Computed properties of PtSBr2 (P21/m)

PtSBr2 was derived from PtTeCl2 (P21/m) by replacing Cl by Br, then replacing Te by S.

Method
Structure relaxed by r2SCAN+rVV10 in our DFT code. Also run on that structure: the hybrid HSE06 (our DFT code) and the hybrid HSEsol (our DFT code). Relaxed separately: rVV10 (our DFT code).

Computing times, on virtual CPUs of a shared AMD EPYC server
Method | k-points | One run
r2SCAN+rVV10 (our DFT code) | 4×7×4 | 50 s on 1 CPU
rVV10 (our DFT code) | 4×7×4 | 39 s on 1 CPU
TPSS (VASP) | 4×7×4 | not given
HSE06 (our DFT code) | 2×4×2 | 36 s on 1 CPU
HSEsol (our DFT code) | 2×4×2 | 37 s on 1 CPU
One run is the wall time to compute the 8-atom cell from scratch, at fixed geometry with those k-points, plus any analysis of its bands, orbitals and charges, which differs between methods.

The cell's proportions changed by 39% as it relaxed. Spin-orbit coupling is left out of the properties listed below, though the crystal holds Pt. The formation energy's elemental references include the Br2 molecule and the S8 molecule. HSEsol is HSE06's screened hybrid on PBEsol in place of PBE.

Structure
data_PtSBr2
_symmetry_space_group_name_H-M 'P21/m'
_symmetry_Int_Tables_number 11
_cell_length_a 7.579
_cell_length_b 3.493
_cell_length_c 7.625
_cell_angle_alpha 90
_cell_angle_beta 100.62
_cell_angle_gamma 90
loop_
_atom_site_label
_atom_site_fract_x
_atom_site_fract_y
_atom_site_fract_z
Br1 0.5635 0.25 0.2239
Br2 0.1737 0.25 0.368
S1 0.7984 0.25 0.0762
Pt1 0.0311 0.25 0.7928

Pt has 2 Br at 2.50 and 2 S at 2.29 Å.

Properties
Property | Method and value
Band gap (eV) | r2SCAN+rVV10 gives 1.47, HSE06 gives 2.10, rVV10 gives 1.05, HSEsol gives 2.04
Formation energy (eV/atom) | r2SCAN+rVV10 gives −0.444, rVV10 gives −0.442
Volume per atom (Å³) | r2SCAN+rVV10 gives 24.80, rVV10 gives 25.31
Bulk modulus (GPa) | rVV10 gives 25
Harmonic-mean electron mass (m_e) | rVV10 gives 0.609
Harmonic-mean hole mass (m_e) | r2SCAN+rVV10 gives 1.23, rVV10 gives 1.00
Shear modulus (GPa) | rVV10 gives 11

In r2SCAN+rVV10 the gap is indirect; the valence edge is mainly S p and Br p; the conduction edge is mainly Br p and S p.

Stability
At 0 K, r2SCAN+rVV10 finds no imaginary vibration at the zone centre.